Computed properties of HfCuAg3Zn (R3m)

This crystal was derived from HfCu4Zn (F-43m) by replacing 75% of the Cu by Mn in an ordered pattern, then replacing Mn by Ag.

r2SCAN: meta-GGA DFT, gave the structure
HSE06: hybrid DFT, relaxed for itself
PBEsol: plane-wave DFT, relaxed for itself
HSE03+SOC: hybrid DFT, relaxed for itself

Computing times, on virtual CPUs of a shared AMD EPYC server
Method | k-points | One run
r2SCAN | 9×9×9 | 96 s on 1 CPU
PBEsol | 9×9×9 | 68 s on 1 CPU
r2SCAN (second run) | 9×9×9 | 70 s on 1 CPU
HSE06 | 7×7×7 | 86 s on 6 CPUs
HSE03+SOC | 7×7×7 | 5.7 min on 16 CPUs
One run is the wall time to compute the 6-atom cell from scratch, at fixed geometry with those k-points, plus any analysis of its bands, orbitals and charges, which differs between methods.

A machine-learned potential finds that this structure, once disturbed, distorts and gains at least 39 meV per atom. HSE06 tends to make a metal's bands too wide and its moments too large, so a GGA is often nearer to measurement. HSE03+SOC tends to make a metal's bands too wide and its moments too large, so a GGA is often nearer to measurement. HSE03 is the screened hybrid HSE with about the range that was first printed for it, which is shorter than HSE06's. The density of states is a broadened average over interpolated bands, and can be 20% or more from the value at the Fermi level itself.

data_HfCuAg3Zn
_symmetry_space_group_name_H-M 'R3m'
_symmetry_Int_Tables_number 160
_cell_length_a 5.321
_cell_length_b 5.321
_cell_length_c 12.369
_cell_angle_alpha 90
_cell_angle_beta 90
_cell_angle_gamma 120
loop_
_atom_site_label
_atom_site_fract_x
_atom_site_fract_y
_atom_site_fract_z
Ag1 0.167 0.3341 0.2088
Cu1 0 0 0.3749
Zn1 0 0 0.7476
Hf1 0 0 0.0011

At 0 K, r2SCAN finds it unstable, with imaginary vibration at the zone centre (down to 42i cm⁻¹). In r2SCAN it is unstable against its elements.

Property | Method and value
Formation energy (eV/atom) | r2SCAN gives 0.146, PBEsol gives 0.097
Volume per atom (Å³) | r2SCAN gives 16.85, HSE06 gives 17.23, PBEsol gives 16.51, HSE03+SOC gives 17.26
Density of states at E_F (states/eV per atom) | r2SCAN gives 0.25, HSE06 gives 0.19, PBEsol gives 0.27, HSE03+SOC gives 0.21
Highest phonon at Γ (cm⁻¹) | r2SCAN gives 310, HSE06 gives 298, PBEsol gives 319

It has no band gap in r2SCAN. It has none in HSE06 or HSE03+SOC either.